Relaxed structures: EuInCdSb2

In EuInCdSb2, a fraction x of the Eu atoms was replaced by Sr. Every composition used one cell of 15 atoms with 3 of these sites, and the atoms and the lattice relaxed.

EuInCdSb2 (P3m1), spin-polarized, relaxed in PBEsol (VASP):
{"group": "P3m1", "cell": {"a": 4.946, "c": 6.887}, "sites": [["Cd", "1a", 0, 0, 0.3324], ["Eu", "1b", "1/3", "2/3", 0.0046], ["In", "1c", "2/3", "1/3", 0.6652], ["Sb", "1a", 0, 0, 0.7553], ["Sb", "1c", "2/3", "1/3", 0.2424]]}

SrInCdSb2 (P3m1), relaxed in PBEsol (VASP):
{"group": "P3m1", "cell": {"a": 4.951, "c": 7.246}, "sites": [["Cd", "1a", 0, 0, 0.3448], ["In", "1c", "2/3", "1/3", 0.6515], ["Sb", "1a", 0, 0, 0.748], ["Sb", "1c", "2/3", "1/3", 0.2499], ["Sr", "1b", "1/3", "2/3", 0.0058]]}
